Computed properties of Zn2PBr (P-6m2)

Zn2PBr was derived from Cu2PBr (P-6m2; itself made from CuSe by substitution) by replacing Cu by Zn.

How was it computed?
rev-vdW-DF2: plane-wave DFT (VASP), gave the structure

Computing times, on virtual CPUs of a shared server
Method | k-points | One run
rev-vdW-DF2 (VASP) | 9×9×2 | 2.4 min on 16 CPUs
HSE03 (VASP) | 5×5×1 | 9 min on 16 CPUs
One run is the wall time to compute the 12-atom cell from scratch, at fixed geometry with those k-points, plus any analysis of its bands, orbitals and charges, which differs between methods.

An atom moved by 1.9 Å as the cell relaxed, so its bonds may not be those that it was built with. A machine-learned potential finds that this structure, once disturbed, distorts and gains at least 326 meV per atom. The density of states is a broadened average over interpolated bands, and can be 20% or more from the value at the Fermi level itself. The formation energy's elemental references include the Br2 molecule and orthorhombic P.

Where are the atoms?
The crystal is hexagonal (P-6m2). Its primitive cell in extended XYZ format, in Å:
12
Lattice="4.11 0 0 -2.055 3.5594 0 0 0 22.8488" pbc="T T T"
P 2.055 1.186 11.424
P 0 0 8.393
P 0 0 14.456
Zn 2.055 1.186 0
Zn 0 2.373 11.424
Zn 2.055 1.186 8.938
Zn 0 2.373 19.091
Zn 0 2.373 3.757
Zn 2.055 1.186 13.911
Br 0 2.373 0
Br 0 0 16.764
Br 0 0 6.085

What does the calculation predict?
Method | Formation energy (eV/atom) | Volume per atom (Å³) | Density of states within 0.4 eV of E_F (states/eV per atom)
rev-vdW-DF2 | −0.001 | 27.86 | 0.31

It has no band gap in rev-vdW-DF2.